Computed properties of As2Sr2CaCu2O8 (I4/mmm)

This crystal was derived from Bi2Sr2CaCu2O8 (I4/mmm) by replacing Bi by As.

Method
Structure relaxed by PBE+D3(BJ) in our DFT code.

Computing times, on virtual CPUs of a shared Intel Xeon (Granite Rapids) server
Method | k-points | One run
PBE+D3(BJ) (our DFT code) | 8×8×8 | 95 s on 1 CPU
r2SCAN (our DFT code) | 8×8×8 | 5.1 min on 1 CPU
One run is the wall time to compute the 15-atom cell from scratch, at fixed geometry with those k-points, plus any analysis of its bands, orbitals and charges, which differs between methods.

A machine-learned potential finds that this structure, once disturbed, distorts and gains at least 179 meV per atom. The density of states is a broadened average over interpolated bands, and can be 20% or more from the value at the Fermi level itself.

Properties
Property | PBE+D3(BJ)
Formation energy (eV/atom) | −1.565
Volume per atom (Å³) | 13.40
Density of states within 0.4 eV of E_F (states/eV per atom) | 0.18
Highest phonon at Γ (cm⁻¹) | 725

It has no band gap in PBE+D3(BJ). Local-orbital LDA in the program SIESTA disagrees on the formation energy, giving −1.969 eV/atom.

Stability
At 0 K, PBE+D3(BJ) finds it unstable, with imaginary vibration at the zone centre (down to 330i cm⁻¹).

Structure
The crystal is tetragonal (I4/mmm). Its primitive cell in fractional coordinates:
a, b, c = 3.714, 3.714, 14.811 Å; α, β, γ = 97.2°, 82.8°, 90°
O 0.2039 0.7961 0.5923
O 0.4453 0.0547 0.1094
O 0.5547 0.9453 0.8906
O 0.7961 0.2039 0.4077
O 0.3555 0.6445 0.289
O 0.6445 0.3555 0.711
O 0.9453 0.5547 0.1094
O 0.0547 0.4453 0.8906
Ca 0 0 0
Cu 0.5503 0.4497 0.8995
Cu 0.4497 0.5503 0.1005
Sr 0.8839 0.1161 0.2322
Sr 0.1161 0.8839 0.7678
As 0.2962 0.7038 0.4076
As 0.7038 0.2962 0.5924